Relaxed structures: Ti3CrN4

Films of Ti3CrN4 with (010) faces were cut to different thicknesses. Each has the bulk's composition, and bare surfaces. Indices refer to the conventional cell of the ordered crystal (C2/m). On the cubic axes of the simpler crystal in which Ti and Cr aren't told apart, (010) is of the type {110}. The in-plane lattice was held at the bulk's, and all atoms relaxed.

The (010) surface of Ti3CrN4 (C2/m), 4.4 Å film, spin-polarized, relaxed in PBEsol:
24
Lattice="5.1004 -0.0007 0 -1.6926 9.5545 0 0 0 15.9649" pbc="T T F"
N 1.601 1.14 6.546
N -0.021 3.597 6.497
N 3.429 5.957 6.497
N 1.807 8.414 6.546
Ti 3.401 2.451 6.608
Ti 1.704 4.777 6.627
Ti 0.006 7.103 6.608
Cr 0 0 6.86
Ti 2.55 0 7.982
N 4.172 1.288 7.982
Ti 0.8 2.365 7.982
N 2.544 3.605 7.982
Cr -0.846 4.777 7.982
N 0.864 5.949 7.982
Ti 2.608 7.188 7.982
N -0.765 8.266 7.982
Cr 0 0 9.105
Ti 1.704 4.777 9.338
N 1.601 1.14 9.419
Ti 3.401 2.451 9.357
Ti 0.006 7.103 9.357
N 1.807 8.414 9.419
N -0.021 3.597 9.468
N 3.429 5.957 9.468

The (010) surface of Ti3CrN4 (C2/m), 5.9 Å film, spin-polarized, relaxed in PBEsol:
32
Lattice="5.1004 -0.0007 0 -1.6926 9.5545 0 0 0 17.4473" pbc="T T F"
N 1.71 1.209 6.524
N -0.007 3.592 6.518
N 3.414 5.962 6.518
N 1.697 8.345 6.524
Ti 3.399 2.404 6.644
Ti 0.009 7.149 6.644
Cr 0 0 6.738
Ti 1.704 4.777 6.677
Ti 2.55 0 7.866
N 4.234 1.216 7.947
Ti 0.827 2.363 7.894
Cr -0.846 4.777 7.873
Ti 2.58 7.191 7.894
N -0.827 8.338 7.947
N 2.565 3.598 7.975
N 0.843 5.956 7.975
N 1.689 1.179 9.472
N 0.02 3.56 9.5
N 3.388 5.993 9.5
N 1.719 8.375 9.472
Cr 0 0 9.575
Ti 3.427 2.414 9.553
Ti 1.704 4.777 9.581
Ti -0.019 7.14 9.553
Cr -0.846 4.777 10.71
Ti 2.55 0 10.77
Ti 0.855 2.372 10.803
Ti 2.553 7.182 10.803
N 4.261 1.185 10.93
N 2.544 3.567 10.923
N 0.864 5.986 10.923
N -0.853 8.369 10.93

The (010) surface of Ti3CrN4 (C2/m), 7.4 Å film, spin-polarized, relaxed in PBEsol:
40
Lattice="5.1004 -0.0007 0 -1.6926 9.5545 0 0 0 18.9298" pbc="T T F"
N -0.002 3.581 6.503
N 3.41 5.972 6.503
N 1.694 1.2 6.552
Ti 3.413 2.416 6.639
Ti -0.006 7.138 6.639
N 1.713 8.354 6.552
Ti 1.704 4.777 6.657
Cr 0 0 6.816
Ti 2.55 0 7.878
Ti 0.829 2.357 7.882
Cr -0.846 4.777 7.877
Ti 2.578 7.197 7.882
N 4.236 1.216 7.973
N 2.561 3.597 7.97
N 0.846 5.957 7.97
N -0.828 8.338 7.973
Cr 0 0 9.465
N 1.693 1.192 9.465
Ti 3.414 2.44 9.465
N -0.01 3.612 9.465
Ti 1.704 4.777 9.465
N 3.418 5.942 9.465
Ti -0.006 7.114 9.465
N 1.715 8.362 9.465
N 4.236 1.216 10.957
Ti 0.829 2.357 11.048
N 2.561 3.597 10.96
N 0.846 5.957 10.96
Ti 2.578 7.197 11.048
N -0.828 8.338 10.957
Ti 2.55 0 11.052
Cr -0.846 4.777 11.053
Cr 0 0 12.114
Ti 3.413 2.416 12.291
Ti 1.704 4.777 12.273
Ti -0.006 7.138 12.291
N 1.694 1.2 12.378
N -0.002 3.581 12.427
N 3.41 5.972 12.427
N 1.713 8.354 12.378
